Orthorhombic VB2C2 from first principles

The starting structure is that of ScB2C2 (Pbam), with Sc replaced by V.

Method
VASP relaxed the atoms and the lattice in PBE, with PBE PAW potentials (B, C, V_pv), a 520 eV cutoff, Gaussian smearing of 0.1 eV and 5×3×9 k-points along the computed cell's own vectors. The spins are collinear and spin–orbit coupling is left out, so no moment has an orbital part. An atom's moment is the part within a sphere round it, so the atoms' moments needn't add up to the cell's.

Computing times, on virtual CPUs of a shared server
Method | k-points | Work | Runs | Total CPU time
PBE (VASP) | 5×3×9 | 1 cell of 20 atoms, relaxed | 5 | 43 min
A total includes any relaxation, mostly from another method's geometry, and further runs for band edges, spin states, other properties or references, whose cells and meshes can differ.

The PBE formation energy is against the pure elements, each relaxed by the same method, and has no fitted corrections. In a test on known compounds, such values lay typically 0.05 eV per atom from measured enthalpies, and over 0.18 in one case of ten. It doesn't show whether the crystal is stable against other compounds.

Results
Property | Method and value
Net spin moment of the 20-atom cell | PBE gives 0.00 μB
Formation energy | PBE gives −0.067 eV/atom
Volume | PBE gives 7.91 Å³ per atom

In PBE the state given has no atom with a moment of 0.1 μB or more, and no gap or one of under 0.1 eV. Its spins started with sizes of 2.5 μB on V. The crystal was first relaxed from a start with parallel spins, and two other patterns of signs were then tried at that geometry. Both ended with much the same moments as the first. An order that wasn't tried may lie lower. The relaxation kept the symmetry of the atoms and their starting spins. Any distortions of under 0.02 Å were then averaged out.

Structure
The crystal is orthorhombic, Pbam (No. 55), with a = 5.211 Å, b = 10.043 Å, c = 3.021 Å. These and the sites are of the conventional cell, and the computed one has 20 atoms.

Element | Site | Position | Spin moment in PBE (μB)
B | 4h | 0.4869, 0.1905, 1/2 | 0.00
B | 4h | 0.3569, 0.4621, 1/2 | 0.00
C | 4h | 0.2946, 0.3077, 1/2 | 0.00
C | 4h | 0.3897, 0.0457, 1/2 | 0.00
V | 4g | 0.1449, 0.1399, 0 | 0.00